Computed properties of C10H6Cl2AuI4N2 (P-1)

C10H6Cl2AuI4N2 was derived from C10H6Cl2CuI4N2 (P-1) by replacing Cu by Au.

Method
We optimised the atoms and lattice with plane-wave r2SCAN+D3(BJ) in our DFT code, keeping the symmetry. For comparison we relaxed it with rVV10 (our DFT code).

Computing times, on virtual CPUs of a shared AMD EPYC server
Method | k-points | One run
r2SCAN+D3(BJ) (our DFT code) | 5×4×4 | 1.7 min on 2 CPUs
r2SCAN+D3(BJ) (VASP) | 5×4×4 | not given
rVV10 (our DFT code) | 5×4×4 | 90 s on 2 CPUs
r2SCAN+D3(BJ)-ATM (our DFT code) | 5×4×4 | 79 s on 2 CPUs
HSE06+D3(BJ) (our DFT code) | 5×4×4 | 1.7 min on 8 CPUs
One run is the wall time to compute the 25-atom cell from scratch, at fixed geometry with those k-points, plus any analysis of its bands, orbitals and charges, which differs between methods.

The formation energy's elemental references include diamond-cubic C and the I2 molecule. The density of states is a broadened average over interpolated bands, and can be 20% or more from the value at the Fermi level itself.

Properties
Property | r2SCAN+D3(BJ) | rVV10
Formation energy (eV/atom) | −0.016 | −0.064
Volume per atom (Å³) | 17.83 | 17.55
Density of states within 0.4 eV of E_F (states/eV per atom) | 0.11 | 0.11

It has no band gap in r2SCAN+D3(BJ), and the states at the Fermi level are mainly Cl p and Au d. It has none in HSE06+D3(BJ) either.

Structure
Triclinic, P-1 (No. 2), with a = 6.717 Å, b = 8.589 Å, c = 8.860 Å, α = 67.7°, β = 71.0°, γ = 87.2°
H 2i (0.333, 0.477, 0.360), 2i (0.692, 0.475, 0.169), 2i (0.134, 0.087, 0.233)
C 2i (0.204, 0.280, 0.313), 2i (0.363, 0.391, 0.294), 2i (0.566, 0.389, 0.187), 2i (0.606, 0.276, 0.105), 2i (0.253, 0.174, 0.224)
N 2i (0.450, 0.172, 0.124)
Cl 2i (0.404, 0.214, 0.751)
Au 1d (1/2, 0, 0)
I 2i (0.088, 0.741, 0.047), 2i (0.107, 0.733, 0.526)